Monoclinic HgGeTe from first principles

This crystal was built from HgGeSe (C2/m) by replacing Se by Te.

We optimised the atoms and lattice with plane-wave PBEsol in GPAW, keeping the symmetry.

Computing times, on virtual CPUs of a shared Intel Xeon server
Method | k-points | One run
PBEsol (GPAW) | 7×7×7 | 4.3 min on 6 CPUs
TM (VASP) | 7×7×7 | not given
HSE06 (VASP) | 4×4×4 | not given
One run is the wall time to compute the 6-atom cell from scratch, at fixed geometry with those k-points, plus any analysis of its bands, orbitals and charges, which differs between methods.

A machine-learned potential finds that this structure, once disturbed, distorts and gains at least 56 meV per atom.

data_HgGeTe
_symmetry_space_group_name_H-M 'C2/m'
_symmetry_Int_Tables_number 12
_cell_length_a 19.677
_cell_length_b 4.077
_cell_length_c 4.306
_cell_angle_alpha 90
_cell_angle_beta 90.08
_cell_angle_gamma 90
loop_
_atom_site_label
_atom_site_fract_x
_atom_site_fract_y
_atom_site_fract_z
Ge1 0.6747 0 0.26
Te1 0.1844 0 0.7516
Hg1 0.0515 0 0.25

Property | PBEsol
Formation energy (eV/atom) | 0.041
Volume per atom (Å³) | 28.78

It has no band gap in PBEsol. r2SCAN in the program VASP has no result, as its relaxation didn't settle in 14 steps. The machine-learned potential MACE-MPA-0 has no result, as it relaxes the parent to another structure.

PBEsol in the program VASP relaxes the crystal into a higher symmetry, or very nearly so. In PBEsol it is unstable against its elements.